Relaxed structures: FePd4Ni3

One point defect at a time was put into FePd4Ni3: Fe-on-Ni antisite (next to 4 Ni and 8 Pd); Fe-on-Pd antisite (next to 3 Fe, 5 Ni and 4 Pd). The perfect cell has 32 atoms. Its lattice was held, and the atoms relaxed.

FePd4Ni3 (C2/m), spin-polarized, relaxed in PBEsol:
{"group": "C2/m", "cell": {"a": 8.116, "b": 3.769, "c": 7.532, "beta": 117.67}, "sites": [["Fe", "2a", 0, 0, 0], ["Ni", "2c", 0, 0, 0.5], ["Ni", "4i", 0.0005, 0.5, 0.2484], ["Pd", "4i", 0.2491, 0, 0.8739], ["Pd", "4i", 0.2493, 0.5, 0.6243]]}

A neutral Fe-on-Ni antisite (next to 4 Ni and 8 Pd) in FePd4Ni3 (C2/m), 32-atom cell, spin-polarized, relaxed in PBEsol:
{"group": "C2/m", "cell": {"a": 15.064, "b": 7.539, "c": 8.116, "beta": 117.67}, "sites": [["Fe", "2a", 0, 0, 0], ["Fe", "4f", 0.25, 0.25, 0.5], ["Fe", "4i", 0.2475, 0, 0.9994], ["Ni", "2b", 0, 0.5, 0], ["Ni", "4h", 0, 0.2522, 0.5], ["Ni", "4i", 0.1249, 0.5, 0.5], ["Ni", "4i", 0.127, 0, 0.4995], ["Ni", "8j", 0.1254, 0.2472, 0.9996], ["Pd", "4i", 0.061, 0, 0.7459], ["Pd", "4i", 0.0633, 0.5, 0.7521], ["Pd", "4i", 0.1865, 0.5, 0.2475], ["Pd", "4i", 0.1876, 0, 0.2502], ["Pd", "8j", 0.0621, 0.2509, 0.2497], ["Pd", "8j", 0.187, 0.2497, 0.7494]]}

A neutral Fe-on-Pd antisite (next to 3 Fe, 5 Ni and 4 Pd) in FePd4Ni3 (C2/m), 32-atom cell, spin-polarized, relaxed in PBEsol:
32
Lattice="0 -7.5386 0 8.116 0 0.0056 -3.5022 -3.7693 6.668" pbc="T T T"
Fe 0 -7.539 0.019
Fe 4.064 -5.658 0.01
Fe 4.064 -1.881 0.01
Pd 5.647 -7.539 0.84
Pd 1.614 -5.608 0.809
Pd 1.614 -1.931 0.809
Pd 5.687 -3.769 0.863
Ni 3.181 -7.539 1.645
Ni 3.217 -3.769 1.58
Ni -0.851 -5.676 1.664
Ni -0.851 -1.863 1.664
Pd 0.741 -7.539 2.512
Pd 4.778 -5.654 2.515
Pd 0.714 -3.769 2.502
Pd 4.778 -1.885 2.515
Ni 2.297 -5.636 3.327
Ni -1.741 -3.769 3.342
Ni 2.297 -1.902 3.327
Ni -1.748 -7.539 3.375
Pd 3.844 -7.539 4.146
Pd -0.174 -9.401 4.196
Pd -0.174 -5.677 4.196
Pd 3.911 -3.769 4.175
Ni -2.612 -9.33 5.017
Ni -2.612 -5.747 5.017
Ni 1.414 -3.769 5.004
Ni 1.345 -7.539 5.092
Pd 3.021 -9.424 5.828
Fe -1.063 -7.539 5.786
Pd 3.021 -5.653 5.828
Pd -1.062 -3.769 5.826
Fe 4.613 -7.539 6.653
